Relaxed structures: RbI

In RbI, every I atom was replaced by H, F or Br. Each began in the structure of RbI, and the atoms and the lattice relaxed within its symmetry.

RbI (Fm-3m), relaxed in rSCAN (GPAW):
{"group": "Fm-3m", "cell": {"a": 7.401}, "sites": [["I", "4b", 0, 0, 0.5], ["Rb", "4a", 0, 0, 0]]}

RbI (Fm-3m), relaxed in LDA (CP2K):
{"group": "Fm-3m", "cell": {"a": 7.132}, "sites": [["I", "4b", 0, 0, 0.5], ["Rb", "4a", 0, 0, 0]]}

RbH (Fm-3m), relaxed in LDA (CP2K):
{"group": "Fm-3m", "cell": {"a": 5.723}, "sites": [["H", "4b", 0, 0, 0.5], ["Rb", "4a", 0, 0, 0]]}

RbF (Fm-3m), relaxed in LDA (CP2K):
{"group": "Fm-3m", "cell": {"a": 5.489}, "sites": [["F", "4b", 0, 0, 0.5], ["Rb", "4a", 0, 0, 0]]}

RbBr (Fm-3m), relaxed in LDA (CP2K):
{"group": "Fm-3m", "cell": {"a": 6.707}, "sites": [["Br", "4b", 0, 0, 0.5], ["Rb", "4a", 0, 0, 0]]}

RbBr (Fm-3m), held on the lattice of RbI, relaxed in PBEsol (Quantum ESPRESSO):
{"group": "Fm-3m", "cell": {"a": 7.293}, "sites": [["Br", "4b", 0, 0, 0.5], ["Rb", "4a", 0, 0, 0]]}

RbBr (Fm-3m), held on the lattice of RbI, relaxed in LDA (CP2K):
{"group": "Fm-3m", "cell": {"a": 7.132}, "sites": [["Br", "4b", 0, 0, 0.5], ["Rb", "4a", 0, 0, 0]]}
